Relaxed structures: GaSb

Films of GaSb with (11-20) faces were cut to different thicknesses. Each has the bulk's composition, and bare surfaces. The in-plane lattice was held at the bulk's, and all atoms relaxed.

The (11-20) surface of GaSb (P63mc), 4.3 Å film, relaxed in PBEsol:
8
Lattice="7.0976 0 0 0 7.4585 0 0 0 15.1531" pbc="T T F"
Sb 4.574 1.128 6.224
Sb 1.025 6.33 6.224
Ga 6.959 0.977 7.272
Ga 3.411 6.481 7.272
Ga 3.411 2.752 7.881
Ga 6.959 4.706 7.881
Sb 1.025 2.601 8.929
Sb 4.574 4.858 8.929
